Relaxed structures: Cu5Al

Films of Cu5Al with (100) faces were cut to different thicknesses. Each has the bulk's composition, and bare surfaces. Indices refer to the conventional cell of the ordered crystal (C2/m). On the cubic axes of the simpler crystal in which Al and Cu aren't told apart, (100) is of the type {111}. The in-plane lattice was held at the bulk's, and all atoms relaxed.

The (100) surface of Cu5Al (C2/m), 6.3 Å film, relaxed in PBE (VASP):
6
Lattice="2.7032 0 0 0 4.3765 0 0 0 17.2553" pbc="T T F"
Cu 0 0.875 6.538
Cu 1.352 3.074 6.537
Al 1.352 0.258 8.628
Cu 0 2.446 8.628
Cu 1.352 1.817 10.719
Cu 0 4.017 10.717

The (100) surface of Cu5Al (C2/m), 12.7 Å film, relaxed in PBE (VASP):
12
Lattice="2.7032 0 0 0 4.3765 0 0 0 23.5807" pbc="T T F"
Cu 0 0.824 6.533
Cu 1.352 3.021 6.533
Al 1.352 0.225 8.63
Cu 0 2.413 8.643
Cu 0 3.972 10.744
Cu 1.352 1.79 10.755
Cu 0 1.171 12.826
Cu 1.352 3.366 12.837
Cu 1.352 0.548 14.938
Al 0 2.735 14.951
Cu 1.352 2.137 17.047
Cu 0 4.316 17.048

The (100) surface of Cu5Al (C2/m), 19.0 Å film, relaxed in PBE (VASP):
18
Lattice="2.7032 0 0 0 4.3765 0 0 0 29.9061" pbc="T T F"
Cu 0 0.765 6.525
Cu 1.352 2.964 6.527
Al 1.352 0.171 8.624
Cu 0 2.358 8.639
Cu 0 3.924 10.741
Cu 1.352 1.741 10.751
Cu 0 1.117 12.827
Cu 1.352 3.312 12.838
Cu 1.352 0.515 14.953
Al 0 2.703 14.953
Cu 1.352 2.094 17.068
Cu 0 4.289 17.079
Cu 0 1.482 19.165
Cu 1.352 3.665 19.155
Al 1.352 0.859 21.282
Cu 0 3.048 21.267
Cu 0 0.265 23.381
Cu 1.352 2.443 23.379
